Trigonal CrRe2O8 from first principles

CrRe2O8 was built from CoRe2O8 (P-3m1) by replacing Co by Cr.

r2SCAN+rVV10: meta-GGA DFT (our DFT code), gave the structure
rVV10: plane-wave DFT (our DFT code), relaxed for itself

Computing times, on virtual CPUs of a shared AMD EPYC server
Method | k-points | One run
r2SCAN+rVV10 (our DFT code) | 6×6×5 | 54 s on 1 CPU
r2SCAN+rVV10 (VASP) | 6×6×5 | not given
rVV10 (our DFT code) | 6×6×5 | 41 s on 1 CPU
r2SCAN (our DFT code) | 6×6×5 | 36 s on 1 CPU
HISS (our DFT code) | 4×4×3 | 62 s on 2 CPUs
HSE06 (our DFT code) | 6×6×5 | 52 s on 8 CPUs
PBEsol+DMFT (w2dynamics) | 8×8×6 | not given
One run is the wall time to compute the 11-atom cell from scratch, at fixed geometry with those k-points, plus any analysis of its bands, orbitals and charges, which differs between methods. DMFT's k-points and times are for primitive cells, which can have fewer atoms, and one run covers its bands and all the iterations of its loop.

A machine-learned potential finds that this structure, once disturbed, distorts and gains at least 6 meV per atom. r2SCAN+rVV10 tends to overstate a metal's moments. The density of states is a broadened average over interpolated bands, and can be 20% or more from the value at the Fermi level itself. Bulk CrRe2O8 was computed with parallel spins. At its relaxed geometry under rVV10, the lower of two antiparallel starts ends within 15 meV per magnetic atom, so the true order is left open.

{"space_group": "P-3m1 (No. 164)", "abc_angstrom": [5.594, 5.594, 5.925], "angles": [90, 90, 120], "sites": [["O", "2d", 0.6667, 0.3333, 0.4232], ["O", "6i", 0.1637, 0.3275, 0.1854], ["Cr", "1a", 0, 0, 0], ["Re", "2d", 0.3333, 0.6667, 0.2867]]}

At 0 K, rVV10 finds a vibration that is very soft or unstable.

Property | r2SCAN+rVV10 | rVV10
Formation energy (eV/atom) | −1.809 | −1.804
Spin moment per atom (μB) | 0.18 | 0.18
Volume per atom (Å³) | 14.60 | 15.07
Density of states within 0.4 eV of E_F (states/eV per atom) | 0.21 | 0.21

It has no band gap in r2SCAN+rVV10, and the states at the Fermi level are mainly Re d, O p and Cr d. It has none in HSE06 either. Dynamical mean-field theory (PBEsol+DMFT in w2dynamics; U = 5.7 eV and J = 0.7 eV on Cr d; a static U of 8 eV on O p) describes the paramagnet at 600 K. Such results depend on U and J, and some true Mott insulators stay metals. The paramagnet is a metal whose carriers scatter strongly off the large moments of Cr, so no mass enhancement is given. It has unscreened d moments of up to 2.3 μB.